LaPbAlNbO6 (P42/mmc)

LaPbAlNbO6 was built from LaPbAlTiO6 (F-43m) by replacing Ti by Nb, then rearranging the Al and Nb atoms into a pattern of space group P42/mmc.

How was it computed?
The geometry is from r2SCAN (our DFT code, 500 eV cutoff) under symmetry constraints. Values from PBE (our DFT code) follow a separate relaxation.

Computing times, on virtual CPUs of a shared Intel Xeon (Granite Rapids) server
Method | k-points | One run
r2SCAN (our DFT code) | 6×6×4 | 1.9 min on 4 CPUs
r2SCAN (VASP) | 6×6×4 | not given
PBE (our DFT code) | 6×6×4 | 1.8 min on 2 CPUs
r2SCAN+rVV10 (our DFT code) | 6×6×4 | 92 s on 2 CPUs
One run is the wall time to compute the 20-atom cell from scratch, at fixed geometry with those k-points, plus any analysis of its bands, orbitals and charges, which differs between methods.

A machine-learned potential finds that this structure, once disturbed, distorts and gains at least 20 meV per atom. The density of states is a broadened average over interpolated bands, and can be 20% or more from the value at the Fermi level itself.

Where are the atoms?
The crystal is tetragonal (P42/mmc). Its primitive cell in fractional coordinates:
a, b, c = 5.517, 5.517, 7.984 Å; α, β, γ = 90°, 90°, 90°
O 0.5 0 0.0073
O 0 0.5 0.5073
O 0.5 0 0.5073
O 0 0.5 0.0073
O 0.7416 0.2416 0.2573
O 0.2584 0.7584 0.7573
O 0.2584 0.7584 0.2573
O 0.7416 0.2416 0.7573
O 0.7416 0.7584 0.2573
O 0.2584 0.2416 0.7573
O 0.2584 0.2416 0.2573
O 0.7416 0.7584 0.7573
Al 0.5 0 0.2573
Al 0.5 0 0.7573
Nb 0 0.5 0.7573
Nb 0 0.5 0.2573
La 0 0 0.5073
La 0.5 0.5 0.0073
Pb 0 0 0.0073
Pb 0.5 0.5 0.5073

What does the calculation predict?
Formation energy (eV/atom): r2SCAN gives −2.788, PBE gives −2.519
Volume per atom (Å³): r2SCAN gives 12.15, PBE gives 12.41
Density of states within 0.4 eV of E_F (states/eV per atom): r2SCAN gives 0.30, PBE gives 0.33

It has no band gap in r2SCAN, and the states at the Fermi level are mainly Nb d.

What is known of its stability?
At 0 K, the machine-learned potential MACE-MPA-0 finds it unstable, with imaginary vibration at the zone centre (down to 155i cm⁻¹). In r2SCAN another ordering, of space group P4/nmm, lies 32 meV/atom lower.